Relaxed structures: Mg5Pt4Zn4

One point defect at a time was put into Mg5Pt4Zn4: Pt-on-Zn antisite; Pt vacancy. The perfect cell has 26 atoms. Its lattice was held, and the atoms relaxed.

Mg5Pt4Zn4 (P-1), relaxed in r2SCAN (VASP):
{"group": "P-1", "cell": {"a": 3.951, "b": 7.678, "c": 7.678, "alpha": 86.21, "beta": 75.09, "gamma": 75.09}, "sites": [["Mg", "1a", 0, 0, 0], ["Mg", "2i", 0.2928, 0.0762, 0.3382], ["Mg", "2i", 0.3691, 0.3381, 0.9241], ["Pt", "2i", 0.0599, 0.1816, 0.7001], ["Pt", "2i", 0.2397, 0.7002, 0.8183], ["Zn", "2i", 0.1079, 0.4732, 0.313], ["Zn", "2i", 0.4193, 0.6871, 0.4731]]}

Mg5Pt4Zn4 (P-1), relaxed in PBEsol (VASP):
{"group": "P-1", "cell": {"a": 3.921, "b": 7.677, "c": 7.677, "alpha": 86.26, "beta": 75.2, "gamma": 75.2}, "sites": [["Mg", "1a", 0, 0, 0], ["Mg", "2i", 0.2924, 0.3384, 0.0766], ["Mg", "2i", 0.369, 0.9233, 0.3384], ["Pt", "2i", 0.0593, 0.7001, 0.182], ["Pt", "2i", 0.2418, 0.8178, 0.7], ["Zn", "2i", 0.1057, 0.3136, 0.4743], ["Zn", "2i", 0.42, 0.4739, 0.6859]]}

A neutral Pt-on-Zn antisite in Mg5Pt4Zn4 (P-1), 26-atom cell, relaxed in r2SCAN (VASP):
26
Lattice="-5.2467 5.2467 1.9753 5.2467 5.2467 1.9753 0 0 -7.9013" pbc="T T T"
Mg 1.413 2.14 -5.903
Zn -0.838 4.138 -5.906
Pt 2.87 4.473 -5.936
Mg -0.01 0.021 -3.967
Pt -0.654 2.513 -3.974
Mg -3.064 3.912 -3.976
Zn 1.117 4.405 -3.993
Zn -1.13 6.119 -3.96
Mg 2.954 6.63 -4.04
Pt 0.52 8.077 -3.857
Mg 1.368 2.213 -1.995
Zn -0.825 4.109 -1.995
Pt 2.699 4.669 -1.97
Zn 0.839 6.368 -2.005
Pt -2.698 5.836 -1.93
Mg -1.387 8.315 -1.901
Pt 0.646 8.034 -0.092
Mg 0.029 0.084 0.019
Pt -0.611 2.57 0.024
Mg -3.126 3.803 0.024
Zn 1.155 4.43 0.046
Zn -1.046 6.071 0.005
Mg 3.023 6.623 0.085
Pt -2.714 5.882 1.932
Mg -1.284 8.28 1.914
Pt 0.753 6.204 1.991

A neutral Pt-on-Zn antisite in Mg5Pt4Zn4 (P-1), 26-atom cell, relaxed in PBEsol (VASP):
26
Lattice="-5.2487 5.2487 1.9606 5.2487 5.2487 1.9606 0 0 -7.8423" pbc="T T T"
Mg 1.411 2.149 -5.859
Zn -0.835 4.155 -5.862
Pt 2.861 4.485 -5.887
Zn 1.106 4.408 -3.963
Mg 2.953 6.632 -4.006
Mg -0.007 0.015 -3.943
Pt -0.655 2.513 -3.949
Mg -3.059 3.916 -3.949
Zn -1.128 6.12 -3.929
Pt 0.515 8.073 -3.829
Mg 1.362 2.218 -1.98
Zn -0.828 4.112 -1.98
Pt 2.699 4.674 -1.958
Zn 0.833 6.358 -1.992
Pt -2.696 5.835 -1.913
Mg -1.391 8.31 -1.882
Pt 0.651 8.024 -0.09
Mg 0.029 0.082 0.024
Pt -0.607 2.575 0.027
Mg -3.123 3.81 0.026
Zn 1.153 4.432 0.046
Zn -1.033 6.063 0.004
Mg 3.028 6.621 0.081
Pt -2.71 5.887 1.914
Mg -1.287 8.286 1.896
Pt 0.759 6.216 1.979

A neutral Pt vacancy in Mg5Pt4Zn4 (P-1), 26-atom cell, relaxed in r2SCAN (VASP):
25
Lattice="-5.2467 5.2467 1.9753 5.2467 5.2467 1.9753 0 0 -7.9013" pbc="T T T"
Zn -0.995 4.199 -5.938
Pt 2.787 4.649 -5.89
Mg 1.369 2.267 -5.841
Mg -5.109 5.281 -5.847
Mg 0.015 0.015 -4.035
Pt -0.657 2.566 -3.976
Zn 1.09 4.471 -3.975
Zn -1.19 6.077 -4.042
Mg 3.066 6.657 -3.978
Pt 0.623 7.983 -3.952
Mg -3.097 3.793 -3.87
Mg 1.338 2.2 -2.061
Zn -0.823 4.116 -1.952
Pt 2.728 4.589 -2.006
Pt -2.694 5.857 -1.99
Zn 0.862 6.34 -1.982
Mg -1.359 8.273 -1.991
Mg -3.108 3.791 -0.08
Pt -0.539 2.524 0.03
Zn 1.205 4.366 0.025
Mg 3.108 6.59 0.025
Pt 0.542 7.903 0.001
Zn -1.211 6.006 0.092
Zn 0.755 6.292 1.98
Mg -1.236 8.499 1.994

A neutral Pt vacancy in Mg5Pt4Zn4 (P-1), 26-atom cell, relaxed in PBEsol (VASP):
25
Lattice="-5.2487 5.2487 1.9606 5.2487 5.2487 1.9606 0 0 -7.8423" pbc="T T T"
Zn -0.97 4.205 -5.893
Mg 1.384 2.262 -5.811
Pt 2.795 4.654 -5.848
Mg -5.098 5.286 -5.815
Zn 1.086 4.471 -3.95
Zn -1.192 6.074 -4.024
Pt -0.647 2.566 -3.949
Mg -3.092 3.796 -3.854
Mg 3.057 6.658 -3.94
Pt 0.601 7.977 -3.922
Mg 1.347 2.2 -2.03
Pt 2.715 4.607 -1.989
Mg -5.235 5.26 -2.038
Pt -2.689 5.855 -1.971
Zn 0.831 6.333 -1.969
Mg -1.367 8.277 -1.965
Zn -0.818 4.123 -1.941
Mg -3.101 3.799 -0.067
Pt -0.55 2.53 0.033
Zn 1.189 4.377 0.031
Mg 3.105 6.596 0.018
Pt 0.549 7.905 0.002
Zn -1.203 6.015 0.102
Zn 0.782 6.299 1.967
Mg -1.26 8.478 1.968
